Tetragonal Ti5Sb3 from first principles

The starting structure is a calculated one from the Alexandria database (agm003290958).

The geometry is from r2SCAN (our DFT code, 500 eV cutoff) under symmetry constraints. Single-point runs followed with the hybrid HSE06 (our DFT code). Values from PBEsol (our DFT code) and the machine-learned potential PET-OMat-S follow a separate relaxation.

Computing times, on virtual CPUs of a shared AMD EPYC server
Method | k-points | One run
r2SCAN (our DFT code) | 6×6×6 | 1.7 min on 1 CPU
r2SCAN (VASP) | 6×6×6 | not given
PBEsol (our DFT code) | 6×6×6 | 64 s on 1 CPU
r2SCAN+rVV10 (our DFT code) | 6×6×6 | 73 s on 1 CPU
TM (VASP) | 6×6×6 | not given
MS-B86bl (VASP) | 6×6×6 | not given
HSE06 (our DFT code) | 6×6×6 | 2.6 min on 16 CPUs
PET-OMat-S | n/a | under 1 s on 1 CPU
One run is the wall time to compute the 16-atom cell from scratch, at fixed geometry with those k-points, plus any analysis of its bands, orbitals and charges, which differs between methods.

HSE06 tends to make a metal's bands too wide and its moments too large, so a GGA is often nearer to measurement. The density of states is a broadened average over interpolated bands, and can be 20% or more from the value at the Fermi level itself.

{"space_group": "I4/mcm (No. 140)", "abc_angstrom": [10.475, 10.475, 5.447], "angles": [90, 90, 90], "sites": [["Ti", "4b", 0, 0.5, 0.25], ["Ti", "16k", 0.077, 0.2273, 0], ["Sb", "4a", 0, 0, 0.25], ["Sb", "8h", 0.3363, 0.1637, 0]]}

At 0 K, PBEsol finds it unstable, with imaginary vibration at the zone centre (down to 35i cm⁻¹).

Property | Method and value
Formation energy (eV/atom) | r2SCAN gives −0.524, PBEsol gives −0.524, PET-OMat-S gives −0.457
Volume per atom (Å³) | r2SCAN gives 18.68, PBEsol gives 18.18, PET-OMat-S gives 18.84
Bulk modulus (GPa) | PET-OMat-S gives 113
Density of states within 0.4 eV of E_F (states/eV per atom) | r2SCAN gives 0.92, HSE06 gives 0.68, PBEsol gives 1.00
Highest phonon at Γ (cm⁻¹) | PBEsol gives 303, PET-OMat-S gives 296

It has no band gap in r2SCAN, and the states at the Fermi level are mainly Ti d. It has none in HSE06 either.